Relaxed structures: Pd2Al

The amount of Mo in Pd2Al was varied, by putting it in place of one Pd atom (site 2 of 2) in cells of 24 and 12 atoms. In each cell the atoms and the lattice relaxed.

Mo substituting for Pd (site 2 of 2) in Pd2Al (Pnma), 6.25% Mo, relaxed in r2SCAN:
24
Lattice="-5.3827 -4.1131 0.0188 5.3827 -4.1131 -0.0188 -0.027 -4.1131 7.8084" pbc="T T T"
Pd 3.585 -3.085 0.517
Mo -1.82 -3.085 0.588
Al 0.923 -7.198 0.766
Al 1.007 -3.085 0.773
Pd 5.143 -5.145 1.643
Pd -0.239 -5.138 1.662
Pd 2.479 -5.167 2.207
Pd -2.903 -5.116 2.226
Al -1.679 -7.198 3.084
Al -1.701 -3.085 3.258
Pd 0.897 -3.085 3.348
Pd 0.907 -7.198 3.371
Pd -0.921 -9.218 4.42
Pd -0.921 -5.178 4.42
Al 1.644 -9.261 4.706
Al 1.644 -5.134 4.706
Pd 2.888 -7.198 5.597
Pd -2.48 -7.198 5.675
Pd -5.168 -7.198 6.101
Pd 0.207 -7.198 6.135
Al -1.016 -9.311 6.958
Al -1.016 -5.085 6.958
Pd -3.584 -9.253 7.3
Pd 1.799 -9.256 7.281

Mo substituting for Pd (site 2 of 2) in Pd2Al (Pnma), 6.25% Mo, relaxed in PBEsol:
24
Lattice="-5.3581 -4.0894 0.0199 5.3581 -4.0894 -0.0199 -0.0287 -4.0894 7.7821" pbc="T T T"
Pd 3.573 -3.067 0.515
Mo -1.817 -3.067 0.573
Al 0.909 -7.156 0.775
Al 1.012 -3.067 0.775
Pd 5.111 -5.125 1.648
Pd -0.247 -5.099 1.668
Pd -2.898 -5.077 2.205
Pd 2.46 -5.146 2.185
Al -1.678 -7.156 3.072
Al -1.687 -3.067 3.238
Pd 0.902 -3.067 3.338
Pd 0.897 -7.156 3.364
Pd -0.923 -9.165 4.404
Pd -0.923 -5.148 4.404
Al 1.635 -9.207 4.691
Al 1.635 -5.106 4.691
Pd 2.878 -7.156 5.587
Pd -2.461 -7.156 5.667
Pd -5.137 -7.156 6.069
Pd 0.209 -7.156 6.113
Al -1.007 -9.261 6.933
Al -1.007 -5.052 6.933
Pd -3.569 -9.195 7.279
Pd 1.789 -9.207 7.259

Mo substituting for Pd (site 2 of 2) in Pd2Al (Pnma), 6.25% Mo, relaxed in HSE06:
24
Lattice="-5.3881 -4.1095 0.0191 5.3881 -4.1095 -0.0191 -0.0276 -4.1095 7.8001" pbc="T T T"
Pd 3.583 -3.082 0.52
Mo -1.799 -3.082 0.603
Al 0.982 -7.192 0.771
Al 1.004 -3.082 0.769
Pd -0.231 -5.149 1.633
Pd 5.157 -5.125 1.614
Pd 2.495 -5.161 2.221
Pd -2.893 -5.113 2.24
Al -1.669 -7.192 3.078
Al -1.701 -3.082 3.261
Pd 0.881 -3.082 3.336
Pd 0.914 -7.192 3.368
Pd -0.923 -9.209 4.413
Pd -0.923 -5.174 4.413
Al 1.628 -9.259 4.708
Al 1.628 -5.124 4.708
Pd 2.888 -7.192 5.58
Pd -2.491 -7.192 5.671
Pd -5.177 -7.192 6.115
Pd 0.199 -7.192 6.133
Al -1.048 -9.305 6.94
Al -1.048 -5.078 6.94
Pd -3.59 -9.254 7.292
Pd 1.798 -9.239 7.273

Mo substituting for Pd (site 2 of 2) in Pd2Al (Pnma), 12.5% Mo, relaxed in r2SCAN:
12
Lattice="0 -4.1313 0 -5.3813 0 0.0355 0.0513 0 -7.8188" pbc="T T T"
Mo -1.804 -3.098 -7.215
Al -4.451 -3.098 -7.069
Pd -0.21 -1.033 -6.111
Pd -2.854 -1.033 -5.623
Al -1.649 -3.098 -4.57
Pd -4.398 -3.098 -4.452
Pd -0.911 -1.033 -3.37
Al -3.707 -1.033 -3.094
Pd -2.469 -3.098 -2.129
Pd -5.144 -3.098 -1.715
Al -0.889 -1.033 -0.834
Pd -3.495 -1.033 -0.519

Mo substituting for Pd (site 2 of 2) in Pd2Al (Pnma), 12.5% Mo, relaxed in PBEsol:
12
Lattice="0 -4.103 0 -5.3579 0 0.0432 0.0623 0 -7.8003" pbc="T T T"
Mo -1.777 -3.077 -7.206
Al -4.41 -3.077 -7.028
Pd -0.219 -1.026 -6.09
Pd -2.849 -1.026 -5.619
Al -1.647 -3.077 -4.565
Pd -4.382 -3.077 -4.427
Pd -0.903 -1.026 -3.365
Al -3.686 -1.026 -3.08
Pd -2.445 -3.077 -2.111
Pd -5.108 -3.077 -1.702
Al -0.879 -1.026 -0.84
Pd -3.47 -1.026 -0.511

Mo substituting for Pd (site 2 of 2) in Pd2Al (Pnma), 12.5% Mo, relaxed in HSE06:
12
Lattice="0 -4.1308 0 -5.3773 0 0.0421 0.0609 0 -7.807" pbc="T T T"
Mo -1.769 -3.098 -7.188
Al -4.404 -3.098 -7.053
Pd -0.192 -1.033 -6.123
Pd -2.825 -1.033 -5.606
Al -1.636 -3.098 -4.551
Pd -4.385 -3.098 -4.445
Pd -0.913 -1.033 -3.368
Al -3.718 -1.033 -3.078
Pd -2.474 -3.098 -2.124
Pd -5.147 -3.098 -1.697
Al -0.929 -1.033 -0.845
Pd -3.508 -1.033 -0.512
